Relaxed structures: Ag5Ga3

In Ag5Ga3, every Ga atom was replaced by Mg, Si or Sn. Each began in the structure of Ag5Ga3, and the atoms and the lattice relaxed within its symmetry.

Ag5Mg3 (C2/m), relaxed in PBEsol:
{"group": "C2/m", "cell": {"a": 9.142, "b": 4.032, "c": 8.407, "beta": 116.46}, "sites": [["Ag", "2a", 0, 0, 0], ["Ag", "4i", 0.0083, 0.5, 0.7514], ["Ag", "4i", 0.2466, 0, 0.3753], ["Mg", "2c", 0, 0, 0.5], ["Mg", "4i", 0.2383, 0.5, 0.1283]]}

Ag5Mg3 (C2/m), relaxed in HSE06:
{"group": "C2/m", "cell": {"a": 9.258, "b": 4.1, "c": 8.579, "beta": 116.62}, "sites": [["Ag", "2a", 0, 0, 0], ["Ag", "4i", 0.0095, 0.5, 0.752], ["Ag", "4i", 0.2469, 0, 0.3755], ["Mg", "2c", 0, 0, 0.5], ["Mg", "4i", 0.2378, 0.5, 0.1281]]}

Ag5Si3 (C2/m), unstable to distortion according to a learned potential, relaxed in PBEsol:
{"group": "C2/m", "cell": {"a": 12.869, "b": 2.757, "c": 7.929, "beta": 108.11}, "sites": [["Ag", "2a", 0, 0, 0], ["Ag", "4i", 0.1499, 0, 0.4153], ["Ag", "4i", 0.2218, 0.5, 0.1562], ["Si", "2d", 0, 0.5, 0.5], ["Si", "4i", 0.098, 0.5, 0.8103]]}

Ag5Si3 (C2/m), unstable to distortion according to a learned potential, relaxed in HSE06:
{"group": "C2/m", "cell": {"a": 13.295, "b": 2.788, "c": 8.018, "beta": 110.08}, "sites": [["Ag", "2a", 0, 0, 0], ["Ag", "4i", 0.1484, 0, 0.4131], ["Ag", "4i", 0.2301, 0.5, 0.1642], ["Si", "2d", 0, 0.5, 0.5], ["Si", "4i", 0.092, 0.5, 0.8111]]}

Ag5Sn3 (C2/m), relaxed in PBEsol:
{"group": "C2/m", "cell": {"a": 13.028, "b": 3.079, "c": 9.713, "beta": 125.51}, "sites": [["Ag", "2a", 0, 0, 0], ["Ag", "4i", 0.1381, 0, 0.3872], ["Ag", "4i", 0.2372, 0.5, 0.2415], ["Sn", "2d", 0, 0.5, 0.5], ["Sn", "4i", 0.1139, 0.5, 0.8705]]}

Ag5Sn3 (C2/m), relaxed in HSE06:
{"group": "C2/m", "cell": {"a": 13.309, "b": 3.137, "c": 9.776, "beta": 125.25}, "sites": [["Ag", "2a", 0, 0, 0], ["Ag", "4i", 0.1373, 0, 0.3879], ["Ag", "4i", 0.2384, 0.5, 0.2423], ["Sn", "2d", 0, 0.5, 0.5], ["Sn", "4i", 0.1153, 0.5, 0.8714]]}

Ag5Mg3 (C2/m), held on the lattice of Ag5Ga3, relaxed in r2SCAN:
{"group": "C2/m", "cell": {"a": 12.553, "b": 2.89, "c": 9.483, "beta": 128.09}, "sites": [["Ag", "2a", 0, 0, 0], ["Ag", "4i", 0.1259, 0, 0.3762], ["Ag", "4i", 0.2459, 0, 0.7536], ["Mg", "2d", 0, 0.5, 0.5], ["Mg", "4i", 0.1165, 0.5, 0.8737]]}

Ag5Mg3 (C2/m), held on the lattice of Ag5Ga3, relaxed in PBEsol:
{"group": "C2/m", "cell": {"a": 12.29, "b": 2.881, "c": 9.372, "beta": 127.59}, "sites": [["Ag", "2a", 0, 0, 0], ["Ag", "4i", 0.1263, 0, 0.3761], ["Ag", "4i", 0.2465, 0, 0.7537], ["Mg", "2d", 0, 0.5, 0.5], ["Mg", "4i", 0.1161, 0.5, 0.873]]}

Ag5Mg3 (C2/m), held on the lattice of Ag5Ga3, relaxed in HSE06:
{"group": "C2/m", "cell": {"a": 12.56, "b": 2.93, "c": 9.547, "beta": 128.11}, "sites": [["Ag", "2a", 0, 0, 0], ["Ag", "4i", 0.1258, 0, 0.3759], ["Ag", "4i", 0.2455, 0, 0.7535], ["Mg", "2d", 0, 0.5, 0.5], ["Mg", "4i", 0.116, 0.5, 0.874]]}
